Relaxed structures: TaCo3

In TaCo3, a fraction x of the Ta atoms was replaced by Nb. Every composition used one cell of 16 atoms with 4 of these sites, and the atoms and the lattice relaxed.

Ta3NbCo12 (Im-3m), relaxed in PBEsol (VASP):
{"group": "Im-3m", "cell": {"a": 7.172}, "sites": [["Co", "24h", 0, 0.2498, 0.2498], ["Nb", "2a", 0, 0, 0], ["Ta", "6b", 0, 0, 0.5]]}

TaNbCo6 (P4/mmm), relaxed in r2SCAN (VASP):
{"group": "P4/mmm", "cell": {"a": 5.094, "c": 3.6}, "sites": [["Co", "2f", 0, 0.5, 0], ["Co", "4k", 0.2497, 0.2497, 0.5], ["Nb", "1a", 0, 0, 0], ["Ta", "1c", 0.5, 0.5, 0]]}

TaNb3Co12 (Im-3m), relaxed in PBEsol (VASP):
{"group": "Im-3m", "cell": {"a": 7.169}, "sites": [["Co", "24h", 0, 0.2502, 0.2502], ["Nb", "6b", 0, 0, 0.5], ["Ta", "2a", 0, 0, 0]]}
